Relaxed structures: VCo3Si5

In VCo3Si5, one Co atom in 12 (next to 8 Si) was replaced by Ni, Pd or Pt. All runs used one cell of 36 atoms, in which the atoms and the lattice relaxed.

VCo3Si5 (I-4m2), relaxed in r2SCAN+rVV10:
{"group": "I-4m2", "cell": {"a": 3.755, "c": 16.193}, "sites": [["Co", "2b", 0, 0, 0.5], ["Co", "4e", 0, 0, 0.1667], ["Si", "2c", 0, 0.5, 0.25], ["Si", "4f", 0, 0.5, 0.0824], ["Si", "4f", 0, 0.5, 0.5838], ["V", "2d", 0, 0.5, 0.75]]}

VCo3Si5 (I-4m2), relaxed in HSE06:
{"group": "I-4m2", "cell": {"a": 3.73, "c": 16.289}, "sites": [["Co", "2b", 0, 0, 0.5], ["Co", "4e", 0, 0, 0.1676], ["Si", "2c", 0, 0.5, 0.25], ["Si", "4f", 0, 0.5, 0.0833], ["Si", "4f", 0, 0.5, 0.5851], ["V", "2d", 0, 0.5, 0.75]]}

Ni substituting for Co (next to 8 Si) in VCo3Si5 (I-4m2), 1 in 12, relaxed in r2SCAN:
36
Lattice="-7.5322 -0.0004 0.0007 -0.0004 -7.5322 -0.0007 -1.8838 1.8838 8.1047" pbc="T T T"
Co -3.766 -3.766 0
Co -3.766 -0.001 0.004
Ni 0 0 0
Si -7.532 -5.624 1.345
Si -3.767 -5.643 1.331
Si -7.532 -1.909 1.349
Si -3.767 -1.89 1.335
Si -5.644 -3.765 1.359
Si -1.888 -3.765 1.356
Si -5.625 -0.001 1.372
Si -1.907 -0.001 1.37
Co -5.653 -5.65 2.7
Co -1.881 -5.65 2.698
Co -5.653 -1.882 2.706
Co -1.88 -1.881 2.704
Si -3.767 -5.65 4.042
V -1.884 -3.768 4.046
Si -7.533 -5.649 4.052
V -5.65 -3.766 4.052
Si -7.533 -1.883 4.062
Si -3.766 -1.882 4.052
V -5.652 0 4.058
V -1.881 0.003 4.052
Co -7.534 -3.769 5.404
Co -3.765 -3.769 5.399
Co -7.534 0.003 5.407
Co -3.765 0.003 5.401
Si -5.649 -3.76 6.746
Si -1.885 -3.741 6.732
Si -5.648 -0.005 6.748
Si -1.885 -0.023 6.735
Si -7.508 -5.648 6.759
Si -3.792 -5.648 6.755
Si -7.527 -1.884 6.773
Si -3.774 -1.883 6.769
Co -1.885 -1.882 8.1

Ni substituting for Co (next to 8 Si) in VCo3Si5 (I-4m2), 1 in 12, relaxed in PBEsol:
36
Lattice="-7.5128 -0.0001 -0.0007 -0.0001 -7.5128 0.0007 -1.8774 1.8774 8.1087" pbc="T T T"
Co -3.756 -3.756 0
Co -3.756 -0.001 0.004
Ni -0.001 -0.001 0
Si -7.512 -5.611 1.347
Si -3.757 -5.628 1.334
Si -3.757 -1.885 1.338
Si -5.63 -3.756 1.366
Si -1.884 -3.756 1.365
Si -7.512 -1.902 1.351
Si -5.612 -0.001 1.38
Si -1.901 -0.002 1.378
Co -5.637 -5.636 2.703
Co -1.875 -5.636 2.702
Co -5.637 -1.878 2.709
Co -1.875 -1.878 2.707
Si -3.756 -5.636 4.045
V -1.878 -3.759 4.049
Si -7.512 -5.635 4.054
V -5.634 -3.757 4.054
Si -7.513 -1.879 4.064
Si -3.756 -1.878 4.054
V -5.636 0 4.059
V -1.876 0.002 4.054
Co -7.513 -3.76 5.405
Co -3.755 -3.76 5.4
Co -7.513 0.003 5.407
Co -3.755 0.003 5.401
Si -5.633 -3.752 6.743
Si -1.879 -3.734 6.729
Si -5.633 -0.006 6.744
Si -1.879 -0.024 6.73
Si -7.488 -5.635 6.762
Si -3.78 -5.634 6.758
Si -7.506 -1.879 6.775
Si -3.762 -1.879 6.771
Co -1.878 -1.878 8.104

Ni substituting for Co (next to 8 Si) in VCo3Si5 (I-4m2), 1 in 12, relaxed in r2SCAN+rVV10:
36
Lattice="-7.5177 -0.0003 0.0004 -0.0003 -7.5177 -0.0004 -1.8798 1.8798 8.0947" pbc="T T T"
Co -3.758 -3.758 0
Co -3.758 -0.001 0.004
Ni 0 0 0
Si -7.518 -5.614 1.344
Si -3.76 -5.632 1.331
Si -7.517 -1.904 1.348
Si -3.76 -1.886 1.335
Si -5.633 -3.758 1.357
Si -1.885 -3.758 1.355
Si -5.615 -0.001 1.371
Si -1.903 -0.001 1.368
Co -5.642 -5.64 2.698
Co -1.877 -5.64 2.695
Co -5.642 -1.878 2.703
Co -1.877 -1.878 2.701
Si -7.518 -5.638 4.047
Si -3.759 -5.639 4.037
V -5.639 -3.759 4.047
V -1.88 -3.761 4.041
Si -3.758 -1.879 4.047
V -1.877 0.002 4.047
Si -7.519 -1.88 4.057
V -5.641 0 4.053
Co -7.519 -3.762 5.397
Co -3.758 -3.762 5.391
Co -7.519 0.003 5.4
Co -3.758 0.003 5.394
Si -3.784 -5.638 6.747
Si -5.638 -3.753 6.737
Si -1.881 -3.735 6.724
Si -5.637 -0.005 6.74
Si -1.881 -0.023 6.726
Si -7.494 -5.638 6.751
Si -7.512 -1.88 6.764
Si -3.766 -1.88 6.76
Co -1.881 -1.878 8.09

Ni substituting for Co (next to 8 Si) in VCo3Si5 (I-4m2), 1 in 12, relaxed in HSE06:
36
Lattice="-7.4915 -0.0006 -0.0004 -0.0006 -7.4915 0.0004 -1.8723 1.8723 8.0915" pbc="T T T"
Co -3.745 -3.745 0
Co -3.745 -0.001 0.007
Ni 0 0 0
Si -7.49 -5.587 1.347
Si -3.747 -5.608 1.335
Si -3.747 -1.884 1.34
Si -5.61 -3.745 1.368
Si -1.882 -3.744 1.365
Si -7.49 -1.905 1.352
Si -5.589 -0.002 1.381
Si -1.903 -0.003 1.378
Co -5.624 -5.622 2.705
Co -1.868 -5.621 2.701
Co -5.624 -1.871 2.712
Co -1.868 -1.871 2.709
Si -7.491 -5.619 4.046
Si -3.746 -5.62 4.032
V -5.619 -3.747 4.046
V -1.872 -3.75 4.037
Si -3.745 -1.872 4.046
V -1.869 0.003 4.046
Si -7.493 -1.874 4.06
V -5.622 0 4.054
Co -7.494 -3.752 5.387
Co -3.744 -3.752 5.379
Co -7.494 0.005 5.391
Co -3.743 0.005 5.383
Si -7.46 -5.618 6.745
Si -3.777 -5.618 6.74
Si -5.617 -3.738 6.723
Si -1.874 -3.717 6.71
Si -5.617 -0.01 6.726
Si -1.875 -0.03 6.713
Si -7.48 -1.875 6.756
Si -3.756 -1.874 6.751
Co -1.873 -1.873 8.085

Pd substituting for Co (next to 8 Si) in VCo3Si5 (I-4m2), 1 in 12, relaxed in r2SCAN:
36
Lattice="-7.565 0.0009 -0.0007 0.0009 -7.565 0.0007 -1.8907 1.8907 8.1631" pbc="T T T"
Co -3.783 -3.783 0
Co -3.784 0.001 0.006
Pd 0.001 0.001 0
Si -3.783 -5.649 1.338
Si -3.784 -1.915 1.34
Si -7.563 -5.55 1.431
Si -5.647 -3.783 1.373
Si -1.916 -3.783 1.366
Si -7.562 -2.014 1.433
Si -2.012 0.001 1.444
Si -5.554 0 1.452
Co -5.671 -5.668 2.736
Co -1.892 -5.669 2.734
Co -5.671 -1.896 2.738
Co -1.892 -1.897 2.729
Si -7.565 -5.674 4.082
Si -3.781 -5.674 4.071
V -5.669 -3.778 4.082
V -1.894 -3.783 4.064
Si -7.565 -1.89 4.092
Si -3.781 -1.89 4.082
V -5.673 -0.004 4.099
V -1.891 0 4.082
Co -7.559 -3.78 5.427
Co -3.787 -3.78 5.425
Co -7.56 -0.001 5.429
Co -3.787 -0.001 5.434
Si -7.441 -5.672 6.732
Si -3.904 -5.671 6.73
Si -1.89 -3.664 6.711
Si -1.89 -0.121 6.719
Si -5.673 -3.756 6.79
Si -7.54 -1.892 6.826
Si -3.806 -1.893 6.823
Si -5.674 -0.026 6.798
Co -1.889 -1.893 8.157

Pd substituting for Co (next to 8 Si) in VCo3Si5 (I-4m2), 1 in 12, relaxed in PBEsol:
36
Lattice="-7.5423 0.0012 -0.0006 0.0012 -7.5423 0.0006 -1.8852 1.8852 8.1714" pbc="T T T"
Pd -7.54 -7.54 0
Co -3.771 -3.771 0
Co -3.773 0.002 0.007
Si -3.772 -5.634 1.341
Si -3.772 -1.907 1.343
Si -7.54 -5.544 1.432
Si -5.632 -3.771 1.381
Si -1.908 -3.772 1.374
Si -7.539 -1.996 1.433
Si -5.549 0.001 1.462
Si -1.995 0.001 1.454
Co -5.652 -5.648 2.741
Co -1.888 -5.649 2.74
Co -5.652 -1.893 2.742
Co -1.888 -1.894 2.734
Si -7.542 -5.657 4.086
Si -3.769 -5.657 4.078
V -5.652 -3.767 4.086
V -1.888 -3.77 4.07
Si -7.542 -1.884 4.094
Si -3.77 -1.884 4.086
V -5.655 -0.003 4.102
V -1.886 -0.001 4.086
Co -7.533 -3.767 5.43
Co -3.778 -3.767 5.429
Co -7.534 -0.003 5.431
Co -3.779 -0.003 5.437
Si -7.429 -5.654 6.74
Si -3.881 -5.654 6.739
Si -1.884 -3.663 6.709
Si -1.884 -0.109 6.717
Si -5.657 -3.747 6.791
Si -7.519 -1.886 6.83
Si -3.793 -1.887 6.829
Si -5.658 -0.023 6.798
Co -1.884 -1.888 8.164

Pd substituting for Co (next to 8 Si) in VCo3Si5 (I-4m2), 1 in 12, relaxed in r2SCAN+rVV10:
36
Lattice="-7.5498 0.0009 -0.0008 0.0009 -7.5498 0.0008 -1.8868 1.8868 8.1539" pbc="T T T"
Pd -7.548 -7.548 0
Co -3.775 -3.775 0
Co -3.777 0.001 0.006
Si -3.775 -5.638 1.337
Si -3.776 -1.911 1.339
Si -7.547 -5.541 1.43
Si -5.636 -3.775 1.371
Si -1.912 -3.776 1.364
Si -7.546 -2.007 1.431
Si -2.005 0.001 1.443
Si -5.546 0 1.451
Co -5.659 -5.656 2.734
Co -1.888 -5.657 2.732
Co -5.659 -1.893 2.736
Co -1.889 -1.893 2.727
Si -7.55 -5.663 4.077
Si -3.773 -5.663 4.067
V -5.658 -3.771 4.077
V -1.891 -3.775 4.059
Si -7.55 -1.886 4.087
Si -3.773 -1.887 4.077
V -5.662 -0.004 4.095
V -1.887 0 4.077
Co -7.543 -3.772 5.42
Co -3.78 -3.772 5.418
Co -7.544 -0.002 5.422
Co -3.78 -0.002 5.427
Si -7.428 -5.661 6.724
Si -3.894 -5.66 6.722
Si -1.886 -3.659 6.703
Si -1.886 -0.118 6.711
Si -5.662 -3.749 6.783
Si -7.525 -1.889 6.817
Si -3.798 -1.89 6.815
Si -5.663 -0.025 6.79
Co -1.885 -1.89 8.148

Pd substituting for Co (next to 8 Si) in VCo3Si5 (I-4m2), 1 in 12, relaxed in HSE06:
36
Lattice="-7.5454 0 -0.0027 0 -7.5454 0.0027 -1.8835 1.8835 8.1035" pbc="T T T"
Co -3.773 -3.773 0
Co -3.774 0.001 0.008
Pd 0 0 0
Si -3.772 -5.628 1.329
Si -3.773 -1.918 1.334
Si -7.543 -5.519 1.412
Si -5.626 -3.774 1.369
Si -1.918 -3.774 1.361
Si -7.541 -2.026 1.417
Si -5.523 -0.003 1.439
Si -2.024 -0.002 1.43
Co -5.662 -5.66 2.717
Co -1.88 -5.661 2.715
Co -5.661 -1.889 2.724
Co -1.88 -1.888 2.713
Si -3.772 -5.663 4.03
V -1.888 -3.778 4.031
Si -7.544 -5.661 4.052
V -5.655 -3.772 4.052
Si -7.546 -1.888 4.074
Si -3.769 -1.886 4.052
V -5.661 -0.004 4.073
V -1.881 0.002 4.052
Co -7.543 -3.778 5.387
Co -3.772 -3.778 5.379
Co -7.544 0.003 5.388
Co -3.771 0.003 5.39
Si -7.402 -5.659 6.692
Si -3.909 -5.657 6.686
Si -5.657 -3.743 6.734
Si -1.886 -3.64 6.664
Si -1.886 -0.14 6.673
Si -5.657 -0.034 6.742
Si -7.511 -1.889 6.775
Si -3.802 -1.89 6.769
Co -1.883 -1.89 8.095

Pt substituting for Co (next to 8 Si) in VCo3Si5 (I-4m2), 1 in 12, relaxed in r2SCAN:
36
Lattice="-7.5597 0.001 0.0006 0.001 -7.5597 -0.0006 -1.8908 1.8908 8.1864" pbc="T T T"
Pt -7.558 -7.558 0
Co -3.781 -7.558 0.003
Co -3.781 -3.781 0
Si -3.781 -5.648 1.344
Si -3.782 -1.911 1.343
Si -7.558 -5.551 1.443
Si -5.645 -3.78 1.378
Si -1.913 -3.781 1.371
Si -7.558 -2.008 1.442
Si -5.553 0.002 1.463
Si -2.007 0.003 1.455
Co -5.663 -5.66 2.749
Co -1.896 -5.661 2.749
Co -5.663 -1.897 2.747
Co -1.896 -1.898 2.739
Si -7.56 -5.67 4.093
Si -3.778 -5.669 4.092
V -5.665 -3.774 4.093
V -1.894 -3.777 4.078
Si -7.56 -1.887 4.095
Si -3.78 -1.889 4.093
V -5.668 -0.003 4.108
V -1.892 -0.001 4.093
Co -7.551 -3.772 5.437
Co -3.788 -3.773 5.44
Co -7.552 -0.005 5.438
Co -3.789 -0.005 5.448
Si -7.442 -5.668 6.743
Si -3.899 -5.667 6.744
Si -1.888 -3.662 6.724
Si -1.888 -0.116 6.732
Si -5.671 -3.754 6.808
Si -7.539 -1.89 6.843
Si -3.801 -1.891 6.843
Si -5.672 -0.022 6.815
Co -9.448 -1.89 8.184

Pt substituting for Co (next to 8 Si) in VCo3Si5 (I-4m2), 1 in 12, relaxed in PBEsol:
36
Lattice="-7.5428 0.001 0 0.001 -7.5428 0 -1.8859 1.8859 8.1836" pbc="T T T"
Pt -7.54 -7.54 0
Co -3.772 -3.772 0
Co -3.774 0.002 0.005
Si -3.772 -5.636 1.343
Si -3.773 -1.906 1.342
Si -7.541 -5.543 1.442
Si -5.633 -3.772 1.383
Si -1.908 -3.773 1.376
Si -7.541 -1.999 1.44
Si -5.546 0.002 1.469
Si -1.998 0.002 1.462
Co -5.649 -5.646 2.75
Co -1.892 -5.647 2.749
Co -5.65 -1.895 2.746
Co -1.892 -1.896 2.739
Si -7.544 -5.658 4.092
Si -3.769 -5.657 4.091
V -5.652 -3.766 4.092
V -1.89 -3.769 4.078
Si -7.543 -1.883 4.093
Si -3.771 -1.885 4.092
V -5.654 -0.004 4.106
V -1.888 -0.002 4.092
Co -7.532 -3.764 5.434
Co -3.781 -3.764 5.438
Co -7.533 -0.006 5.434
Co -3.782 -0.006 5.445
Si -7.429 -5.655 6.742
Si -3.885 -5.655 6.744
Si -1.884 -3.66 6.714
Si -1.883 -0.112 6.722
Si -5.658 -3.747 6.801
Si -7.522 -1.886 6.84
Si -3.791 -1.887 6.841
Si -5.659 -0.022 6.808
Co -1.884 -1.888 8.179

Pt substituting for Co (next to 8 Si) in VCo3Si5 (I-4m2), 1 in 12, relaxed in r2SCAN+rVV10:
36
Lattice="-7.5462 0.0009 0.0002 0.0009 -7.5462 -0.0002 -1.887 1.887 8.1732" pbc="T T T"
Pt -7.544 -7.544 0
Co -3.774 -7.544 0.003
Co -3.774 -3.774 0
Si -3.774 -5.638 1.342
Si -3.775 -1.907 1.341
Si -7.545 -5.542 1.441
Si -5.635 -3.774 1.376
Si -1.909 -3.775 1.369
Si -7.544 -2.004 1.44
Si -5.544 0.002 1.46
Si -2.003 0.003 1.452
Co -5.653 -5.65 2.745
Co -1.892 -5.651 2.745
Co -5.653 -1.894 2.742
Co -1.893 -1.895 2.735
Si -7.547 -5.66 4.087
Si -3.771 -5.659 4.085
V -5.655 -3.768 4.087
V -1.891 -3.771 4.072
Si -7.546 -1.884 4.088
Si -3.773 -1.886 4.087
V -5.658 -0.004 4.101
V -1.888 -0.001 4.087
Co -7.537 -3.766 5.428
Co -3.781 -3.766 5.431
Co -7.538 -0.005 5.428
Co -3.782 -0.005 5.438
Si -7.429 -5.658 6.732
Si -3.891 -5.657 6.733
Si -1.885 -3.657 6.713
Si -1.884 -0.116 6.721
Si -5.661 -3.748 6.798
Si -7.525 -1.887 6.831
Si -3.794 -1.888 6.832
Si -5.662 -0.022 6.805
Co -9.431 -1.887 8.17

Pt substituting for Co (next to 8 Si) in VCo3Si5 (I-4m2), 1 in 12, relaxed in HSE06:
36
Lattice="-7.5009 0.0012 0.0004 0.0012 -7.5009 -0.0004 -1.876 1.876 8.2118" pbc="T T T"
Pt -7.498 -7.498 0
Co -3.751 -7.498 0.004
Co -3.752 -3.752 0
Si -3.75 -5.603 1.361
Si -5.601 -3.751 1.401
Si -1.898 -3.753 1.393
Si -3.752 -1.897 1.36
Si -7.5 -5.515 1.458
Si -7.499 -1.986 1.457
Si -5.515 0.003 1.487
Si -1.985 0.004 1.478
Co -5.617 -5.614 2.772
Co -1.882 -5.615 2.773
Co -5.618 -1.885 2.767
Co -1.883 -1.886 2.761
Si -7.501 -5.625 4.106
Si -3.748 -5.625 4.106
V -5.621 -3.745 4.106
V -1.878 -3.747 4.089
Si -7.501 -1.872 4.106
Si -3.75 -1.874 4.106
V -5.623 -0.002 4.123
V -1.878 -0.002 4.106
Co -7.49 -3.741 5.439
Co -3.761 -3.742 5.445
Co -7.491 -0.006 5.438
Co -3.762 -0.007 5.451
Si -1.873 -3.639 6.725
Si -1.872 -0.109 6.734
Si -7.391 -5.624 6.754
Si -3.862 -5.623 6.754
Si -5.627 -3.725 6.811
Si -5.629 -0.022 6.819
Si -7.479 -1.874 6.851
Si -3.773 -1.876 6.852
Co -9.374 -1.875 8.208
